Monoclinic Pd2Cu3Au3 from first principles

Pd2Cu3Au3 was modelled from PtAu3 (R-3m) by making a 1 + 1 superlattice of Au and Cu (11-20) planes ({110} on the underlying cubic axes), then rearranging the Cu and Au atoms into a pattern of space group P2/m, then replacing Pt by Pd.

The geometry is from r2SCAN (VASP, 500 eV cutoff) under symmetry constraints. Values from PBEsol (VASP) and the machine-learned potential MACE-MPA-0 follow a separate relaxation.

Computing times, on virtual CPUs of a shared Intel Xeon server
Method | k-points | One run
r2SCAN (VASP) | 14×8×4 | not given
r2SCAN (GPAW) | 14×8×4 | 5.5 min on 8 CPUs
PBEsol (VASP) | 14×8×4 | not given
MN12-L (VASP) | 14×8×4 | not given
SCAN (VASP) | 14×8×4 | not given
MACE-MPA-0 | n/a | under 1 s on 1 CPU
PBEsol+DMFT (w2dynamics) | 12×8×4 | not given
One run is the wall time to compute the 8-atom cell from scratch, at fixed geometry with those k-points, plus any analysis of its bands, orbitals and charges, which differs between methods. DMFT's k-points and times are for primitive cells, which can have fewer atoms, and one run covers its bands and all the iterations of its loop.

The density of states is a broadened average over interpolated bands, and can be 20% or more from the value at the Fermi level itself.

data_Pd2Cu3Au3
_symmetry_space_group_name_H-M 'P2/m'
_symmetry_Int_Tables_number 10
_cell_length_a 4.643
_cell_length_b 2.832
_cell_length_c 9.131
_cell_angle_alpha 90
_cell_angle_beta 98.3
_cell_angle_gamma 90
loop_
_atom_site_label
_atom_site_fract_x
_atom_site_fract_y
_atom_site_fract_z
Pd1 0 0 0
Pd2 0.5 0.5 0
Cu1 0.5 0 0.5
Au1 0 0.5 0.5
Au2 0.721 0 0.251
Cu2 0.2278 0.5 0.244

At 0 K, MACE-MPA-0 finds no imaginary vibration in a supercell of 64 atoms.

Property | r2SCAN | PBEsol | MACE-MPA-0
Formation energy (eV/atom) | −0.047 | −0.044 | −0.038
Volume per atom (Å³) | 14.85 | 14.46 | 15.35
Bulk modulus (GPa) | n/a | n/a | 139
Density of states at E_F (states/eV per atom) | 0.41 | 0.43 | n/a

It has no band gap in r2SCAN. Dynamical mean-field theory (PBEsol+DMFT in w2dynamics; U = 5.1 eV and J = 0.7 eV on Pd d) describes the paramagnet at 600 K. Such results depend on U and J. The paramagnet is a Fermi liquid. It has a mass enhancement of 1.0 and no large unscreened d moment.